Relaxed structures from a DFT study of interstitial Ru in CaF2 (Fm-3m)

They can include metastable forms and reference structures, such as a clean host or a free molecule. Learned potentials proposed many of the starting structures, and made any amorphous part.

A periodic cell (Ca39F78Ru, charge -2), relaxed in r2SCAN:
118
Lattice="-8.1575 5.4383 8.1575 -8.1575 -8.1575 5.4383 8.1575 5.4383 8.1575" pbc="T T T"
F -1.377 -1.394 1.349
Ca -2.713 0.027 2.74
F -4.121 -4.104 4.083
F -4.089 -1.401 4.089
F -1.383 -1.375 4.092
F -1.33 1.32 4.134
F 1.35 1.378 4.082
F -4.106 1.239 4.176
Ca -2.757 2.732 5.334
Ca -5.456 -5.428 5.45
Ca -2.739 -2.733 5.439
Ca 2.699 2.726 5.426
Ca -5.459 -0.016 5.453
Ca -0.065 0.025 5.461
F -6.799 -6.775 6.801
F -6.778 -4.079 6.8
F -4.09 -4.08 6.807
F -6.792 -1.368 6.806
F -4.097 -1.37 6.802
F -1.402 -1.368 6.808
F -6.809 1.346 6.768
F -4.09 1.354 6.809
F -1.393 1.365 6.804
F 1.353 1.362 6.808
F 1.327 4.021 6.779
F 4.072 4.048 6.786
F -6.804 4.064 6.827
F -4.083 4.073 6.822
F -1.386 4.062 6.808
Ca -8.285 -5.423 8.145
Ca -0.028 2.711 8.149
Ca 2.69 5.412 8.135
Ca -5.457 -2.728 8.164
Ca -8.174 -0.023 8.166
Ca -2.747 0 8.16
Ca -5.433 2.705 8.151
Ca -2.728 5.418 8.157
F -6.797 1.373 9.413
F -6.808 -4.082 9.501
F -4.086 -4.071 9.511
F -9.555 -1.378 9.493
F -6.813 -1.371 9.506
F -4.089 -1.372 9.498
F -1.38 -1.363 9.521
F -9.54 1.335 9.505
F -1.371 1.345 9.504
F -4.084 1.363 9.505
F 1.331 1.364 9.545
F 1.338 4.022 9.514
F 4.072 3.968 9.523
F -6.799 4.087 9.506
F -4.094 4.082 9.507
F -1.368 4.066 9.517
F -9.477 -4.03 9.58
Ca -5.458 5.494 10.822
Ca -8.182 -2.722 10.867
Ca -2.726 -2.72 10.888
Ca -10.879 -0.037 10.88
Ca -5.451 -0.046 10.919
Ca -0.045 0 10.915
Ca -8.199 2.7 10.851
Ca -2.702 2.699 10.886
Ca 2.718 2.715 10.886
Ca 0.011 5.438 10.869
F -7.133 1.083 11.915
F -3.911 1.194 12.119
F -3.943 4.237 12.122
F -6.83 -1.499 12.212
F -4.071 -1.47 12.197
F -9.541 -1.385 12.239
F -1.363 -1.377 12.242
F -1.308 1.393 12.212
F 1.368 1.354 12.239
F -1.325 4.106 12.228
F 1.376 4.08 12.223
F -6.892 4.175 12.154
F -4.079 6.837 12.238
F -1.344 6.829 12.224
F 1.354 6.788 12.236
F -12.253 -1.365 12.278
F -9.637 1.357 12.251
Ca -8.131 -0.05 13.595
Ca 0.019 2.736 13.571
Ca -2.626 5.509 13.608
Ca 0.034 8.164 13.579
Ru -5.311 1.219 13.747
Ca -5.361 3.531 13.679
Ca -2.787 -0.054 13.783
F -4.109 -1.658 14.943
F -1.271 -1.477 14.943
F -1.247 1.439 14.868
F -1.312 4.102 14.918
F -4.099 6.852 14.948
F -1.359 9.504 14.943
F -6.848 -1.482 14.958
F -9.555 -1.379 14.965
F -12.241 -1.347 14.954
F -9.549 1.362 14.959
F -1.342 6.83 14.962
F -6.922 4.203 15.11
F -3.899 4.33 15.148
F -6.939 1.176 15.151
F -2.863 0.13 16.179
Ca -2.812 2.531 16.243
Ca -5.264 -0.057 16.262
Ca -10.877 0.011 16.306
Ca -2.733 8.155 16.315
Ca -0.006 10.855 16.305
Ca -8.165 2.695 16.355
Ca -5.444 5.488 16.424
F -9.543 1.354 17.681
F -6.838 1.397 17.75
F -6.831 4.104 17.74
F -4.128 4.078 17.738
F -4.076 6.78 17.703
F -4.189 1.427 17.801
Ca -5.476 2.735 19.073
F -6.817 4.087 20.429

A periodic cell (Ca39F78Ru, charge -4), relaxed in r2SCAN:
118
Lattice="-8.1575 5.4383 8.1575 -8.1575 -8.1575 5.4383 8.1575 5.4383 8.1575" pbc="T T T"
F -1.346 -1.412 1.361
Ca -2.703 0.048 2.724
F -4.096 -4.1 4.085
F -4.088 -1.384 4.066
F -1.376 -1.346 4.075
F -1.315 1.33 4.125
F 1.349 1.388 4.067
F -4.103 1.253 4.156
Ca -2.762 2.743 5.303
Ca -2.74 -2.687 5.418
Ca -5.439 -0.001 5.442
Ca 2.715 2.706 5.406
Ca -5.447 -5.419 5.453
Ca -0.055 0.021 5.463
F -6.791 1.365 6.733
F -6.795 -6.758 6.809
F -6.789 -4.067 6.808
F -4.116 -4.061 6.796
F -6.769 -1.342 6.813
F -4.092 -1.347 6.795
F -1.401 -1.321 6.794
F 1.366 1.346 6.804
F -4.07 1.371 6.78
F -1.396 1.379 6.774
F 4.109 3.948 6.761
F 1.332 3.967 6.764
F -6.789 4.085 6.844
F -4.063 4.093 6.806
F -1.371 4.073 6.796
Ca -8.315 -5.416 8.112
Ca -5.444 2.738 8.126
Ca -0.034 2.699 8.143
Ca 2.708 5.295 8.143
Ca -5.451 -2.725 8.172
Ca -8.148 -0.006 8.186
Ca -2.748 0.008 8.219
Ca -8.143 5.4 8.161
Ca -2.701 5.404 8.173
F -6.86 1.468 9.343
F -4.178 1.423 9.421
F -1.343 1.366 9.44
F -6.809 -4.082 9.494
F -4.078 -4.074 9.503
F -9.515 -1.358 9.517
F -4.082 -1.427 9.463
F -1.32 -1.399 9.461
F -6.777 -1.343 9.507
F -9.542 1.332 9.505
F 1.339 1.331 9.544
F 1.339 3.925 9.528
F 4.106 3.922 9.52
F -1.378 4.036 9.54
F -6.773 4.124 9.525
F -4.089 4.1 9.498
F -9.471 -4.014 9.563
Ca -5.433 5.499 10.83
Ca -8.153 -2.696 10.865
Ca -2.682 -2.679 10.874
Ca -10.833 -0.029 10.895
Ca -0.108 0 10.903
Ca -8.147 2.667 10.878
Ca 2.726 2.683 10.886
Ca -0.006 5.441 10.872
Ca -5.287 -0.07 11.028
Ca -2.765 2.56 10.953
F -2.987 0.28 11.246
F -7.204 0.873 11.776
F -3.934 4.274 12.115
F -6.771 -1.595 12.216
F -9.632 1.412 12.229
F -1.141 1.542 12.198
F 1.395 4.071 12.223
F -6.888 4.199 12.155
F -1.352 6.829 12.239
F -4.061 6.851 12.23
F -4.077 -1.682 12.277
F -1.271 -1.451 12.255
F -9.509 -1.375 12.259
F -12.212 -1.347 12.296
F 1.419 1.348 12.252
F -1.316 4.147 12.265
F 1.371 6.737 12.251
Ca 0.057 8.182 13.516
Ca 0.047 2.77 13.592
Ca -5.361 3.43 13.64
Ca -2.627 5.489 13.611
Ca -8.026 -0.057 13.669
Ca -2.883 -0.066 13.655
Ru -5.307 1.136 13.683
F -1.257 1.423 14.82
F -6.827 -1.689 14.884
F -1.277 -1.484 14.921
F -9.642 1.447 14.887
F -1.316 6.815 14.949
F -1.336 9.479 14.943
F -4.129 -1.697 14.96
F -9.576 -1.408 14.96
F -12.233 -1.327 14.955
F -1.302 4.093 14.955
F -4.084 6.798 14.952
F -6.907 4.212 15.093
F -3.912 4.28 15.125
F -7.632 0.431 15.861
Ca -5.354 -0.065 16.175
F -2.842 0.111 16.166
Ca -2.839 2.477 16.186
Ca -10.818 0.04 16.289
Ca -8.096 2.601 16.295
Ca -2.694 8.13 16.309
Ca -5.44 5.45 16.419
F -9.549 1.374 17.692
F -6.804 4.116 17.746
F -4.076 4.08 17.742
F -4.068 6.753 17.701
F -4.187 1.427 17.777
F -6.785 1.498 17.868
Ca -5.433 2.777 19.084
F -6.784 4.097 20.44

A periodic cell (Ca39F78Ru, charge -3, atomic moments summing to 0.9 μB), relaxed in r2SCAN:
118
Lattice="-8.1575 5.4383 8.1575 -8.1575 -8.1575 5.4383 8.1575 5.4383 8.1575" pbc="T T T"
F -1.359 -1.414 1.363
Ca -2.705 0.028 2.727
F -4.082 -4.104 4.089
F -4.071 -1.395 4.088
F -1.368 -1.375 4.091
F -1.328 1.315 4.13
F 1.353 1.378 4.08
F -4.099 1.257 4.153
Ca -2.758 2.74 5.328
Ca -5.437 -5.432 5.444
Ca -2.722 -2.721 5.447
Ca 2.709 2.714 5.433
Ca -5.433 0.002 5.452
Ca -0.053 0.018 5.468
F -9.413 -6.933 6.787
F -6.786 -6.773 6.798
F -6.74 -4.078 6.814
F -4.083 -4.07 6.808
F -4.077 -1.354 6.796
F -1.388 -1.351 6.814
F -6.756 -1.344 6.831
F 1.358 1.345 6.816
F -6.802 1.354 6.755
F -4.078 1.366 6.787
F -1.394 1.365 6.79
F 1.326 3.998 6.786
F 4.085 3.968 6.795
F -6.797 4.074 6.81
F -4.081 4.077 6.794
F -1.378 4.064 6.812
Ca -8.269 -5.433 8.142
Ca -5.447 2.724 8.138
Ca -5.441 -2.725 8.181
Ca -8.147 -0.021 8.202
Ca -2.756 0.019 8.236
Ca -0.036 2.704 8.156
Ca -8.136 5.392 8.16
Ca -2.725 5.393 8.177
Ca 2.682 5.353 8.166
F -6.83 1.408 9.409
F -4.163 1.438 9.435
F -6.801 -4.087 9.508
F -4.076 -4.076 9.524
F -9.537 -1.384 9.509
F -6.787 -1.356 9.538
F -4.094 -1.42 9.463
F -1.345 -1.388 9.49
F -9.537 1.326 9.523
F 1.347 1.349 9.549
F -1.332 1.375 9.47
F 4.085 3.943 9.53
F 1.331 3.992 9.537
F -6.794 4.096 9.511
F -4.114 4.1 9.487
F -9.469 -4.042 9.577
F -1.39 4.04 9.553
Ca -5.438 5.498 10.812
Ca -8.162 -2.715 10.868
Ca -2.711 -2.684 10.886
Ca -10.871 -0.05 10.879
Ca -0.098 0.003 10.914
Ca -8.155 2.675 10.87
Ca 2.734 2.695 10.896
Ca -0.002 5.415 10.881
Ca -5.292 -0.051 11
Ca -2.758 2.542 11.007
F -2.983 0.257 11.235
F -7.087 1.048 11.946
F -3.89 4.328 12.075
F -9.541 -1.394 12.248
F 1.425 1.352 12.249
F 1.409 4.088 12.236
F -6.884 4.191 12.152
F -1.337 6.834 12.231
F 1.365 6.794 12.226
F -4.071 6.864 12.245
F -4.117 -1.662 12.27
F -6.831 -1.525 12.251
F -1.272 -1.468 12.261
F -12.237 -1.374 12.281
F -9.606 1.354 12.252
F -1.149 1.468 12.275
F -1.291 4.12 12.272
Ca -8.121 -0.069 13.595
Ca -2.723 -0.093 13.635
Ca 0.066 2.759 13.609
Ca -5.289 3.544 13.611
Ca -2.599 5.495 13.616
Ca 0.041 8.172 13.567
Ru -5.179 1.246 13.65
F -4.117 -1.675 14.948
F -1.182 1.416 14.88
F -1.35 9.479 14.95
F -6.841 -1.509 14.967
F -9.546 -1.387 14.973
F -12.224 -1.332 14.959
F -9.569 1.365 14.951
F -1.283 4.099 14.955
F -4.086 6.816 14.953
F -1.317 6.818 14.969
F -6.881 4.174 15.072
F -7.003 1.133 15.152
F -3.884 4.319 15.153
F -2.871 0.134 16.126
Ca -5.261 -0.056 16.204
Ca -2.787 2.494 16.168
Ca -10.868 0.023 16.314
Ca -8.146 2.687 16.332
Ca -2.712 8.136 16.32
Ca -5.442 5.462 16.42
F -9.529 1.358 17.681
F -6.821 1.397 17.745
F -6.831 4.101 17.732
F -4.116 4.077 17.739
F -4.071 6.763 17.701
F -4.184 1.429 17.759
Ca -5.463 2.742 19.054
F -6.79 4.087 20.424

A periodic cell (Ca39F78Ru, charge -1, atomic moments summing to 1 μB), relaxed in r2SCAN:
118
Lattice="-8.1575 5.4383 8.1575 -8.1575 -8.1575 5.4383 8.1575 5.4383 8.1575" pbc="T T T"
F -1.217 -1.144 1.583
Ca -2.716 0.1 2.825
F -4.079 -4.058 4.105
F -4.059 -1.351 4.14
F -4.084 1.401 4.11
F -1.342 1.404 4.12
F 1.351 1.37 4.074
F -1.372 -1.336 4.166
Ca -8.126 -8.1 5.443
Ca -5.416 -5.434 5.431
Ca -5.43 -0.006 5.44
Ca -2.725 2.75 5.444
Ca 2.729 2.726 5.418
Ca -2.716 -2.721 5.482
Ca 0.019 0.019 5.472
F -6.705 1.302 6.742
F -6.795 -6.771 6.797
F -6.781 -4.089 6.793
F -4.079 -4.087 6.822
F -6.777 -1.384 6.799
F -4.075 -1.364 6.821
F -1.353 -1.355 6.836
F -4.049 1.361 6.796
F -1.389 1.365 6.798
F 1.284 1.404 6.838
F -6.805 4.09 6.778
F -4.098 4.081 6.764
F -1.37 4.089 6.771
F 1.33 4.101 6.781
F 3.996 4.12 6.894
Ca -5.478 2.7 8.121
Ca -0.013 2.725 8.145
Ca -8.155 -5.419 8.162
Ca -5.439 -2.72 8.161
Ca -8.181 -0.002 8.157
Ca -2.728 -0.016 8.154
Ca 5.497 3.098 8.534
F -4.074 4.062 9.441
F -9.519 -4.059 9.505
F -6.802 -4.069 9.51
F -4.091 -4.078 9.527
F -6.804 -1.365 9.514
F -4.093 -1.367 9.527
F -1.377 -1.371 9.534
F -9.518 -1.345 9.509
F -6.805 1.348 9.528
F -4.108 1.329 9.484
F -1.367 1.332 9.486
F 1.33 1.362 9.529
F -6.776 4.066 9.496
F -1.378 4.071 9.453
F 1.342 4.067 9.496
F 3.981 4.252 9.701
F -9.556 1.454 9.797
Ca -2.731 2.642 10.783
Ca -5.469 5.428 10.822
Ca 0.024 5.425 10.83
Ca -8.169 -2.706 10.865
Ca -2.748 -2.734 10.909
Ca -10.904 0.032 10.855
Ca -5.456 -0.012 10.87
Ca -0.007 0 10.868
Ca -8.126 2.735 10.94
Ca 2.689 2.733 10.909
F -4.086 6.745 12.02
F -4.197 3.91 12.053
F -1.277 3.936 12.07
F -1.294 6.728 12.114
F -12.249 -1.353 12.195
F -4.102 -1.358 12.246
F -9.531 -1.346 12.204
F -6.825 -1.348 12.236
F -1.36 -1.274 12.244
F -6.802 1.34 12.246
F -4.082 1.315 12.216
F 1.367 1.347 12.237
F -1.366 1.352 12.216
F 1.374 4.087 12.239
F 1.373 6.791 12.217
F -6.815 4.099 12.265
F -9.523 1.375 12.352
Ca -2.749 5.133 13.268
Ca -10.888 -2.715 13.554
Ca -5.476 -2.683 13.604
Ca -8.187 0.001 13.602
Ca -2.727 0.007 13.595
Ca -5.47 2.674 13.595
Ca 0.029 2.683 13.58
Ca -0.047 8.154 13.603
F -4.51 6.296 14.446
F -12.238 -1.372 14.865
F -9.528 -1.374 14.904
F -6.808 -1.344 14.949
F -1.353 1.347 14.946
F -4.082 3.88 14.894
F -1.286 3.984 14.876
F -4.084 -1.331 14.975
F -1.369 -1.302 14.975
F -4.095 1.301 14.951
F -9.519 1.356 15.007
F -6.822 1.354 14.965
F -6.807 4.076 14.974
Ru -2.606 6.824 15.005
F -1.383 9.773 15.03
F -0.759 7.468 15.646
Ca -10.865 -0.025 16.333
Ca -5.451 0.01 16.328
Ca -8.167 2.719 16.338
Ca -2.706 2.744 16.283
Ca -5.424 5.426 16.321
F -9.522 1.363 17.695
F -6.808 1.359 17.675
F -4.079 1.381 17.661
F -6.809 4.077 17.679
F -4.09 4.086 17.66
F -4.165 6.884 17.73
Ca -5.448 2.719 19.017
F -6.786 4.094 20.385

A periodic cell (Ca39F78Ru, charge +1, atomic moments summing to 3 μB), relaxed in r2SCAN:
118
Lattice="-8.1575 5.4383 8.1575 -8.1575 -8.1575 5.4383 8.1575 5.4383 8.1575" pbc="T T T"
F -1.358 -1.361 1.361
Ca -2.704 -0.017 2.707
F -4.074 -4.079 4.078
F -4.069 -1.377 4.074
F -1.36 -1.362 4.082
F -1.34 1.349 4.069
F -4.076 1.356 4.078
F 1.362 1.362 4.079
Ca -5.438 -5.418 5.448
Ca -2.708 -2.732 5.442
Ca -5.438 -0.166 5.443
Ca 0.017 -0.013 5.436
Ru -5.438 2.719 5.439
Ca -2.55 2.719 5.439
Ca 2.72 2.719 5.438
F -6.795 -6.793 6.795
F -6.793 -4.074 6.799
F -4.082 -4.073 6.802
F -6.808 -1.375 6.812
F -4.068 -1.376 6.811
F -1.359 -1.358 6.798
F -1.341 1.348 6.807
F -6.799 1.359 6.802
F -4.077 1.358 6.803
F 1.361 1.361 6.795
F -6.8 4.082 6.797
F -4.074 4.082 6.798
F -1.341 4.088 6.81
F 1.361 4.074 6.796
F 4.078 4.075 6.799
Ca -8.141 -5.436 8.145
Ca 2.719 5.415 8.147
Ca -5.438 -2.73 8.18
Ca -8.172 -0.013 8.175
Ca -2.704 -0.013 8.175
Ca 0.016 2.716 8.171
Ca -5.437 2.721 8.325
F -9.497 -4.068 9.507
F -6.797 -4.08 9.521
F -4.078 -4.079 9.521
F -9.517 -1.361 9.52
F -6.794 -1.356 9.522
F -4.082 -1.355 9.522
F -1.359 -1.36 9.519
F -9.516 1.362 9.518
F -6.807 1.352 9.537
F -4.069 1.352 9.535
F -1.36 1.363 9.52
F 1.365 1.355 9.512
F -6.806 4.091 9.531
F -4.069 4.092 9.535
F -1.359 4.077 9.515
F 1.361 4.074 9.522
F 4.078 4.075 9.521
Ca -8.141 -2.706 10.88
Ca -2.735 -2.705 10.88
Ca -10.865 0.013 10.875
Ca -5.438 -0.01 10.898
Ca -0.01 0.014 10.874
Ca -8.169 2.721 10.89
Ca -2.707 2.721 10.89
Ca 2.72 2.699 10.867
Ca -0.014 5.422 10.864
Ca -5.438 5.46 10.887
F -9.516 -1.357 12.232
F -6.795 -1.362 12.242
F -4.081 -1.363 12.242
F -1.358 -1.357 12.234
F -12.228 -1.342 12.244
F -9.518 1.361 12.238
F -6.8 1.36 12.236
F -4.076 1.358 12.239
F -1.359 1.359 12.236
F 1.357 1.361 12.237
F -6.794 4.081 12.231
F -4.08 4.08 12.232
F -1.359 4.077 12.24
F 1.353 4.062 12.228
F -4.079 6.8 12.236
F -1.378 6.788 12.226
F 1.356 6.796 12.237
Ca -10.861 -2.702 13.609
Ca -0.014 -2.702 13.609
Ca -8.168 -0.002 13.583
Ca -2.707 -0.003 13.583
Ca -5.437 2.729 13.576
Ca -0.011 2.706 13.598
Ca -2.734 5.425 13.593
Ca -0.169 8.158 13.596
F -12.238 -1.356 14.949
F -6.807 -1.372 14.938
F -4.069 -1.373 14.941
F -6.806 1.369 14.938
F -4.068 1.368 14.936
F -6.796 4.075 14.949
F -4.078 6.798 14.949
F -9.516 -1.357 14.958
F -1.358 -1.358 14.956
F -9.516 1.356 14.953
F -1.36 1.355 14.955
F -4.08 4.074 14.952
F -1.356 4.079 14.953
F -1.379 6.787 14.967
F -1.379 9.527 14.967
Ca -5.439 -0.001 16.148
Ca -10.893 0.003 16.302
Ca -8.172 2.733 16.298
Ca -2.703 2.732 16.299
Ca -5.437 5.449 16.291
Ca -2.734 8.155 16.328
F -9.536 1.372 17.667
F -6.799 1.36 17.669
F -4.076 1.362 17.672
F -6.807 4.095 17.661
F -4.068 4.095 17.66
F -4.082 6.794 17.672
Ca -5.438 2.886 19.03
F -6.806 4.096 20.399

A periodic cell (Ca39F78Ru, charge +3, atomic moments summing to 1 μB), relaxed in r2SCAN:
118
Lattice="-8.1575 5.4383 8.1575 -8.1575 -8.1575 5.4383 8.1575 5.4383 8.1575" pbc="T T T"
F -1.352 -1.38 1.356
Ca -2.674 -0.058 2.674
F -4.046 -1.437 4.043
F -1.296 1.324 4.037
F -4.077 -4.114 4.079
F -1.356 -1.371 4.089
F -4.05 1.315 4.055
F 1.378 1.375 4.078
Ca -2.691 -2.756 5.434
Ca -5.374 -0.282 5.382
Ca 0.043 -0.032 5.419
Ru -5.437 2.719 5.439
Ca -2.442 2.657 5.376
Ca 2.719 2.718 5.439
Ca -5.436 -5.377 5.481
F -4.223 1.505 6.559
F -4.322 3.939 6.648
F -6.656 1.621 6.667
F -6.784 -6.763 6.798
F -6.789 -4.009 6.8
F -4.072 -4.03 6.815
F -1.355 -1.36 6.792
F -6.798 -1.261 6.813
F -4.038 -1.318 6.82
F -1.393 1.317 6.807
F 1.347 1.343 6.789
F -6.825 4.124 6.821
F -1.447 4.076 6.8
F 1.312 4.056 6.791
F 4.06 4.061 6.8
Ca -8.117 -5.415 8.124
Ca 2.71 5.38 8.125
Ca -5.44 -2.716 8.199
Ca -8.213 -0.047 8.232
Ca -2.67 -0.049 8.215
Ca 0.01 2.689 8.164
Ca -5.498 2.79 8.442
F -9.551 -4.064 9.476
F -6.813 -4.068 9.525
F -4.066 -4.063 9.526
F -9.536 -1.378 9.529
F -6.811 -1.353 9.539
F -1.364 -1.36 9.524
F -4.09 -1.334 9.527
F -9.53 1.348 9.539
F 1.352 1.311 9.501
F -6.834 1.354 9.5
F -4.085 1.368 9.451
F -1.375 1.364 9.517
F 1.348 4.039 9.509
F 4.066 4.045 9.519
F -4.064 4.134 9.481
F -1.37 4.067 9.496
F -6.831 4.136 9.573
Ca 2.716 2.659 10.835
Ca -0.048 5.37 10.821
Ca -8.149 -2.711 10.894
Ca -2.762 -2.689 10.896
Ca -10.867 -0.004 10.891
Ca -5.45 -0.019 10.911
Ca -0.028 0.036 10.882
Ca -8.186 2.715 10.916
Ca -2.714 2.721 10.886
Ca -5.427 5.496 10.91
F -9.515 -1.365 12.247
F -4.093 -1.358 12.239
F -1.361 -1.349 12.226
F -9.515 1.339 12.249
F -4.078 1.361 12.222
F -1.361 1.379 12.226
F 1.357 1.396 12.237
F -6.781 4.075 12.233
F -4.072 4.087 12.208
F -1.361 4.083 12.226
F 1.351 4.117 12.196
F -4.03 6.82 12.243
F -1.272 6.8 12.234
F -12.227 -1.399 12.277
F -6.803 -1.371 12.266
F 1.33 -1.282 12.273
F -6.795 1.357 12.255
F 1.606 6.937 12.388
Ca -0.042 -2.662 13.641
Ca -8.162 -0.003 13.588
Ca -2.688 0.003 13.558
Ca -5.426 2.737 13.565
Ca -0.009 2.723 13.584
Ca -2.727 5.429 13.58
Ca -10.827 -2.652 13.653
Ca -0.276 8.218 13.657
F -4.041 -1.416 14.899
F -1.346 1.37 14.936
F -6.788 4.054 14.944
F -4.064 4.071 14.937
F -1.339 4.095 14.946
F -4.063 6.785 14.949
F -6.811 -1.415 14.994
F -12.223 -1.32 14.963
F -9.505 -1.349 14.978
F -1.363 -1.34 14.961
F -6.791 1.35 15.024
F -9.502 1.354 14.956
F -4.04 1.365 14.976
F -1.323 6.782 14.997
F -1.421 9.55 14.999
Ca -5.375 -0.071 16.033
Ca -2.663 2.765 16.243
Ca -10.887 0.03 16.309
Ca -8.206 2.768 16.258
Ca -5.438 5.434 16.275
Ca -2.759 8.133 16.35
F -9.482 1.402 17.667
F -6.838 4.036 17.654
F -4.078 3.982 17.66
F -4.09 6.728 17.675
F -4.218 1.099 17.808
F -6.65 1.214 17.914
Ca -5.501 3.001 19.092

A periodic cell (Ca39F78Ru, charge -2), relaxed in r2SCAN:
118
Lattice="-8.1575 5.4383 8.1575 -8.1575 -8.1575 5.4383 8.1575 5.4383 8.1575" pbc="T T T"
F -1.384 -1.209 1.399
Ca -2.734 0.005 2.746
F -4.03 1.314 4.036
F -4.089 -4.054 4.103
F -4.11 -1.34 4.123
F -1.367 -1.345 4.105
F -1.361 1.365 4.115
F 1.36 1.354 4.101
Ca -2.723 -2.695 5.445
Ca -8.176 -8.126 5.479
Ca -5.442 -5.434 5.455
Ca -0.01 0.01 5.452
Ca -5.521 0.188 5.527
Ca -2.831 2.703 5.473
Ca 2.725 2.711 5.464
F -5.586 2.58 5.6
F -6.614 -1.603 6.627
F -6.794 -6.764 6.83
F -6.805 -4.129 6.821
F -4.047 -4.107 6.809
F -1.343 -1.353 6.81
F -1.334 1.358 6.813
F 1.355 1.363 6.807
F -1.353 4.055 6.818
F 1.365 4.067 6.816
F 4.053 4.099 6.808
F -3.983 4.196 6.824
F -6.813 4.38 6.832
F -4.023 -1.38 6.85
F -3.96 1.282 6.909
Ru -8.03 1.51 8.035
Ca -5.5 2.775 7.99
Ca -8.077 -0.802 8.093
Ca -8.168 -5.442 8.187
Ca -5.339 -2.786 8.162
Ca -2.693 -0.016 8.201
Ca -0.009 2.708 8.164
F -9.517 -4.099 9.534
F -6.792 -4.113 9.534
F -4.055 -4.106 9.542
F -4.034 -1.386 9.545
F -1.335 -1.36 9.547
F -1.343 1.365 9.537
F 1.323 1.384 9.528
F -4.075 4.095 9.528
F -1.372 4.069 9.5
F 1.351 4.084 9.494
F 4.063 4.104 9.533
F -9.603 -1.457 9.616
F -6.658 -1.511 9.646
F -4.018 1.326 9.559
F -6.782 4.194 9.573
F -6.622 1.532 9.656
F -9.865 1.666 9.878
Ca -2.699 -2.716 10.903
Ca -10.906 0.02 10.919
Ca -5.414 0.022 10.884
Ca 0.01 0.007 10.887
Ca -2.756 2.72 10.857
Ca -8.162 2.769 10.854
Ca 2.722 2.754 10.891
Ca -5.436 5.44 10.883
Ca -0.027 5.422 10.857
Ca -8.17 -2.774 10.953
F 1.255 6.73 12.132
F 1.363 -1.244 12.247
F -1.381 1.356 12.227
F 1.373 1.38 12.23
F -4.09 4.083 12.248
F -1.384 4.055 12.192
F 1.325 4.082 12.19
F -4.097 6.806 12.248
F -1.393 6.758 12.177
F -9.509 -1.368 12.263
F -6.804 -1.362 12.264
F -12.244 -1.325 12.265
F -4.079 -1.345 12.255
F -1.374 -1.298 12.26
F -6.792 1.357 12.267
F -4.08 1.374 12.269
F -6.799 4.094 12.276
F -9.505 1.345 12.366
Ca 0.004 2.671 13.504
Ca -10.873 -2.698 13.621
Ca -5.437 -2.699 13.615
Ca -8.143 0.013 13.62
Ca -2.737 0.01 13.624
Ca -5.46 2.72 13.611
Ca -2.72 5.463 13.575
Ca 0.184 8.218 13.672
F -1.474 3.96 14.817
F -1.493 6.982 14.78
F -6.794 -1.355 14.949
F -9.512 -1.347 14.946
F -12.224 -1.348 14.981
F -4.097 -1.343 14.968
F -1.384 -1.295 14.992
F -9.518 1.372 15.005
F -6.798 1.362 14.966
F -4.104 1.355 14.969
F -1.356 1.363 14.967
F -6.811 4.087 14.968
F -4.116 4.085 14.963
F -4.105 6.796 14.964
F -1.394 9.643 14.966
Ca -8.168 2.734 16.32
Ca -2.773 2.695 16.309
Ca -5.452 5.452 16.33
Ca -2.684 8.21 16.333
Ca -10.832 -0.008 16.351
Ca -5.47 -0.015 16.437
F -4.037 1.397 17.641
F -6.81 1.479 17.596
F -9.512 1.369 17.695
F -6.799 4.119 17.685
F -4.091 4.094 17.674
F -4.197 6.796 17.674
Ca -5.423 2.697 19.03

A periodic cell (Ca20F40Ru, charge -2), relaxed in r2SCAN:
61
Lattice="-2.7192 5.4383 8.1575 8.1575 5.4383 2.7192 -8.1575 5.4383 -2.7192" pbc="T T T"
Ca -8.06 5.384 -2.682
F -3.948 6.904 -1.292
Ca -5.498 5.418 -0.111
Ca -2.718 2.717 -0.001
Ru -8.161 6.62 -0.005
Ca -2.69 8.204 0.028
F -1.471 4.21 1.228
F 1.507 4.205 1.249
F -4.12 4.107 1.34
F -1.357 6.773 1.341
F -1.357 9.437 1.34
F 4.111 4.115 1.399
F 1.347 6.716 1.424
F 4.074 6.819 1.381
F -4.074 6.851 1.351
F 1.357 9.269 1.41
F -4.057 9.546 1.39
F -6.655 6.613 1.536
Ca -0.002 3.51 2.719
Ca -2.815 5.492 2.691
Ca -0.012 8.106 2.726
Ca -5.453 8.157 2.73
Ca 2.796 5.496 2.755
Ca -2.68 10.855 2.825
F 6.636 6.603 3.9
F -1.371 6.711 4.031
F -1.38 9.275 4.04
F -4.237 12.34 4.025
F -4.096 6.82 4.065
F 1.336 6.775 4.109
F 4.057 6.852 4.1
F 1.337 9.444 4.111
F -9.534 9.456 4.05
F -6.797 9.538 4.101
F -4.17 9.519 4.07
F -1.517 4.193 4.186
F 1.454 4.211 4.22
F -2.279 11.335 5.012
Ca -2.786 8.21 5.418
Ca 2.671 8.205 5.422
Ca -0.098 10.824 5.42
Ca -5.458 10.943 5.443
Ca -2.725 13.522 5.423
Ca -0.06 5.502 5.581
F -8.551 11.269 5.81
F -4.132 6.825 6.747
F -1.503 6.883 6.67
F 1.34 6.859 6.772
F -6.719 9.508 6.82
F -4.094 9.548 6.78
F -1.367 9.464 6.826
F 1.315 9.524 6.847
F 4.027 9.555 6.773
F -4.077 12.292 6.826
F -1.239 12.318 6.943
F 1.391 12.26 6.854
Ca -2.678 10.943 8.033
Ca -0.026 8.066 8.186
Ca 2.708 10.87 8.165
Ca 0.047 13.651 8.187
F 4.101 9.527 9.486
